Relaxed structures: MgPt2Al

In MgPt2Al, every Mg atom was replaced by Ca or Cd. Each began in the structure of MgPt2Al, and the atoms and the lattice relaxed within its symmetry.

MgPt2Al (P4/mmm), relaxed in MS-PBEl (VASP):
{"group": "P4/mmm", "cell": {"a": 2.896, "c": 7.121}, "sites": [["Al", "1b", 0, 0, 0.5], ["Mg", "1a", 0, 0, 0], ["Pt", "2h", 0.5, 0.5, 0.275]]}

CaPt2Al (P4/mmm), relaxed in PBEsol (VASP):
{"group": "P4/mmm", "cell": {"a": 3.003, "c": 7.431}, "sites": [["Al", "1b", 0, 0, 0.5], ["Ca", "1a", 0, 0, 0], ["Pt", "2h", 0.5, 0.5, 0.2967]]}

CaPt2Al (P4/mmm), relaxed in MS-PBEl (VASP):
{"group": "P4/mmm", "cell": {"a": 3.025, "c": 7.482}, "sites": [["Al", "1b", 0, 0, 0.5], ["Ca", "1a", 0, 0, 0], ["Pt", "2h", 0.5, 0.5, 0.2998]]}

CdPt2Al (P4/mmm), relaxed in r2SCAN (VASP):
{"group": "P4/mmm", "cell": {"a": 2.913, "c": 7.406}, "sites": [["Al", "1b", 0, 0, 0.5], ["Cd", "1a", 0, 0, 0], ["Pt", "2h", 0.5, 0.5, 0.2873]]}

CdPt2Al (P4/mmm), relaxed in PBEsol (VASP):
{"group": "P4/mmm", "cell": {"a": 2.893, "c": 7.388}, "sites": [["Al", "1b", 0, 0, 0.5], ["Cd", "1a", 0, 0, 0], ["Pt", "2h", 0.5, 0.5, 0.2852]]}

CdPt2Al (P4/mmm), relaxed in MS-PBEl (VASP):
{"group": "P4/mmm", "cell": {"a": 2.896, "c": 7.418}, "sites": [["Al", "1b", 0, 0, 0.5], ["Cd", "1a", 0, 0, 0], ["Pt", "2h", 0.5, 0.5, 0.2861]]}

CdPt2Al (P4/mmm), held on the lattice of MgPt2Al, relaxed in r2SCAN (VASP):
{"group": "P4/mmm", "cell": {"a": 2.907, "c": 7.076}, "sites": [["Al", "1b", 0, 0, 0.5], ["Cd", "1a", 0, 0, 0], ["Pt", "2h", 0.5, 0.5, 0.2851]]}

CdPt2Al (P4/mmm), held on the lattice of MgPt2Al, relaxed in PBEsol (VASP):
{"group": "P4/mmm", "cell": {"a": 2.894, "c": 7.091}, "sites": [["Al", "1b", 0, 0, 0.5], ["Cd", "1a", 0, 0, 0], ["Pt", "2h", 0.5, 0.5, 0.284]]}

CdPt2Al (P4/mmm), held on the lattice of MgPt2Al, relaxed in MS-PBEl (VASP):
{"group": "P4/mmm", "cell": {"a": 2.896, "c": 7.121}, "sites": [["Al", "1b", 0, 0, 0.5], ["Cd", "1a", 0, 0, 0], ["Pt", "2h", 0.5, 0.5, 0.2847]]}
